Relaxed structures: SrMgPdSi2

One point defect at a time was put into SrMgPdSi2: Pd-on-Mg antisite; Pd-on-Si antisite; Pd vacancy. The perfect cell has 25 atoms. Its lattice was held, and the atoms relaxed.

SrMgPdSi2 (I-4m2), relaxed in PBEsol:
{"group": "I-4m2", "cell": {"a": 4.224, "c": 10.804}, "sites": [["Mg", "2c", 0, 0.5, 0.25], ["Pd", "2d", 0, 0.5, 0.75], ["Si", "4e", 0, 0, 0.3903], ["Sr", "2a", 0, 0, 0]]}

SrMgPdSi2 (I-4m2), relaxed in r2SCAN+rVV10:
{"group": "I-4m2", "cell": {"a": 4.254, "c": 10.828}, "sites": [["Mg", "2c", 0, 0.5, 0.25], ["Pd", "2d", 0, 0.5, 0.75], ["Si", "4e", 0, 0, 0.3903], ["Sr", "2a", 0, 0, 0]]}

A neutral Pd-on-Mg antisite in SrMgPdSi2 (I-4m2), 25-atom cell, relaxed in r2SCAN:
{"group": "I-4", "cell": {"a": 9.547, "c": 10.852}, "sites": [["Mg", "8g", 0.0973, 0.2947, 0.9999], ["Pd", "2a", 0, 0, 0], ["Pd", "2b", 0, 0, 0.5], ["Pd", "8g", 0.0998, 0.3014, 0.4989], ["Si", "4f", 0, 0.5, 0.6392], ["Si", "8g", 0.0953, 0.8103, 0.3727], ["Si", "8g", 0.0968, 0.8048, 0.1477], ["Sr", "2c", 0, 0.5, 0.25], ["Sr", "8g", 0.1016, 0.7973, 0.7458]]}

A neutral Pd-on-Mg antisite in SrMgPdSi2 (I-4m2), 25-atom cell, relaxed in PBEsol:
{"group": "I-4", "cell": {"a": 9.445, "c": 10.804}, "sites": [["Mg", "8g", 0.0979, 0.2952, 0.0004], ["Pd", "2a", 0, 0, 0], ["Pd", "2b", 0, 0, 0.5], ["Pd", "8g", 0.1004, 0.3019, 0.4984], ["Si", "4f", 0, 0.5, 0.6391], ["Si", "8g", 0.0949, 0.8111, 0.3722], ["Si", "8g", 0.0973, 0.8044, 0.1473], ["Sr", "2c", 0, 0.5, 0.25], ["Sr", "8g", 0.1016, 0.7971, 0.7463]]}

A neutral Pd-on-Mg antisite in SrMgPdSi2 (I-4m2), 25-atom cell, relaxed in r2SCAN+rVV10:
{"group": "I-4", "cell": {"a": 9.512, "c": 10.828}, "sites": [["Mg", "8g", 0.0974, 0.2949, 0], ["Pd", "2a", 0, 0, 0], ["Pd", "2b", 0, 0, 0.5], ["Pd", "8g", 0.0999, 0.3013, 0.4988], ["Si", "4f", 0, 0.5, 0.6392], ["Si", "8g", 0.0953, 0.8103, 0.3724], ["Si", "8g", 0.0969, 0.8046, 0.1475], ["Sr", "2c", 0, 0.5, 0.25], ["Sr", "8g", 0.1016, 0.7973, 0.746]]}

A neutral Pd-on-Si antisite in SrMgPdSi2 (I-4m2), 25-atom cell, relaxed in r2SCAN:
25
Lattice="2.1349 -6.4047 5.4261 -6.4047 -2.1349 5.4261 -6.4047 -2.1349 -5.4261" pbc="T T T"
Pd -6.418 -4.263 -2.701
Mg -4.139 -2.16 -2.716
Si -6.35 -2.149 -1.22
Pd -2.135 -2.135 -1.002
Sr -4.3 -8.528 0.026
Sr -8.54 -4.27 -0.044
Sr -4.239 -4.281 0.026
Si -10.701 -6.407 1.165
Si -6.412 -6.373 1.191
Si -2.128 -6.436 1.191
Si -6.378 -2.133 1.165
Si -2.135 -2.135 1.366
Pd -8.564 -6.547 2.567
Pd -4.27 -6.405 2.702
Mg -6.535 -4.245 2.711
Pd -4.257 -2.142 2.726
Mg -6.39 -8.467 2.75
Mg -2.149 -4.342 2.75
Si -8.544 -8.579 4.232
Si -4.324 -4.256 4.206
Si 0.005 -4.23 4.232
Sr -6.429 -6.398 5.408
Sr -2.111 -6.411 5.408
Pd -6.381 -8.398 7.994
Mg -4.27 -6.405 8.126

A neutral Pd-on-Si antisite in SrMgPdSi2 (I-4m2), 25-atom cell, relaxed in PBEsol:
25
Lattice="2.1119 -6.3356 5.4021 -6.3356 -2.1119 5.4021 -6.3356 -2.1119 -5.4021" pbc="T T T"
Pd -6.334 -4.22 -2.688
Mg -4.071 -2.138 -2.699
Si -6.276 -2.123 -1.224
Pd -2.112 -2.112 -0.98
Sr -8.447 -4.224 -0.052
Sr -4.253 -8.438 0.027
Sr -4.194 -4.233 0.027
Si -2.109 -6.369 1.184
Si -10.587 -6.337 1.154
Si -6.338 -6.302 1.184
Si -6.308 -2.11 1.154
Si -2.112 -2.112 1.362
Pd -8.471 -6.467 2.564
Mg -6.322 -8.373 2.739
Pd -4.224 -6.336 2.69
Mg -2.126 -4.299 2.739
Mg -6.488 -4.198 2.703
Pd -4.225 -2.116 2.714
Si -8.454 -8.479 4.21
Si -4.284 -4.213 4.178
Si 0.007 -4.192 4.21
Sr -6.361 -6.329 5.384
Sr -2.086 -6.343 5.384
Pd -6.312 -8.316 7.966
Mg -4.224 -6.336 8.087

A neutral Pd-on-Si antisite in SrMgPdSi2 (I-4m2), 25-atom cell, relaxed in r2SCAN+rVV10:
25
Lattice="2.127 -6.381 5.4138 -6.381 -2.127 5.4138 -6.381 -2.127 -5.4138" pbc="T T T"
Pd -6.39 -4.248 -2.696
Mg -4.121 -2.152 -2.709
Si -6.326 -2.14 -1.218
Pd -2.127 -2.127 -1.001
Sr -4.286 -8.498 0.024
Sr -8.508 -4.254 -0.044
Sr -4.222 -4.264 0.024
Si -10.663 -6.383 1.162
Si -2.122 -6.413 1.189
Si -6.386 -6.349 1.189
Si -6.353 -2.125 1.162
Si -2.127 -2.127 1.362
Pd -8.532 -6.517 2.566
Mg -6.367 -8.436 2.744
Pd -4.254 -6.381 2.696
Mg -2.141 -4.326 2.744
Mg -6.514 -4.229 2.705
Pd -4.245 -2.133 2.718
Si -8.513 -8.546 4.222
Si -4.309 -4.241 4.195
Si 0.005 -4.216 4.222
Sr -6.406 -6.375 5.396
Sr -2.102 -6.387 5.396
Pd -6.357 -8.372 7.98
Mg -4.254 -6.381 8.107

A neutral Pd vacancy in SrMgPdSi2 (I-4m2), 25-atom cell, relaxed in r2SCAN:
{"group": "I-4", "cell": {"a": 9.547, "c": 10.852}, "sites": [["Mg", "2c", 0, 0.5, 0.25], ["Mg", "8g", 0.0981, 0.7985, 0.7484], ["Pd", "8g", 0.0943, 0.7963, 0.2505], ["Si", "4e", 0, 0, 0.391], ["Si", "8g", 0.1016, 0.2976, 0.1105], ["Si", "8g", 0.1101, 0.2824, 0.8949], ["Sr", "2a", 0, 0, 0], ["Sr", "8g", 0.0957, 0.3047, 0.5053]]}

A neutral Pd vacancy in SrMgPdSi2 (I-4m2), 25-atom cell, relaxed in PBEsol:
{"group": "I-4", "cell": {"a": 9.445, "c": 10.804}, "sites": [["Mg", "2c", 0, 0.5, 0.25], ["Mg", "8g", 0.0968, 0.7965, 0.7484], ["Pd", "8g", 0.0949, 0.7974, 0.251], ["Si", "4e", 0, 0, 0.3906], ["Si", "8g", 0.1019, 0.2972, 0.1118], ["Si", "8g", 0.1103, 0.2825, 0.8958], ["Sr", "2a", 0, 0, 0], ["Sr", "8g", 0.0957, 0.3046, 0.504]]}

A neutral Pd vacancy in SrMgPdSi2 (I-4m2), 25-atom cell, relaxed in r2SCAN+rVV10:
{"group": "I-4", "cell": {"a": 9.512, "c": 10.828}, "sites": [["Mg", "2c", 0, 0.5, 0.25], ["Mg", "8g", 0.0979, 0.798, 0.7484], ["Pd", "8g", 0.0944, 0.7965, 0.2506], ["Si", "4e", 0, 0, 0.3909], ["Si", "8g", 0.1017, 0.2976, 0.1107], ["Si", "8g", 0.1099, 0.2828, 0.8949], ["Sr", "2a", 0, 0, 0], ["Sr", "8g", 0.0958, 0.3047, 0.5051]]}
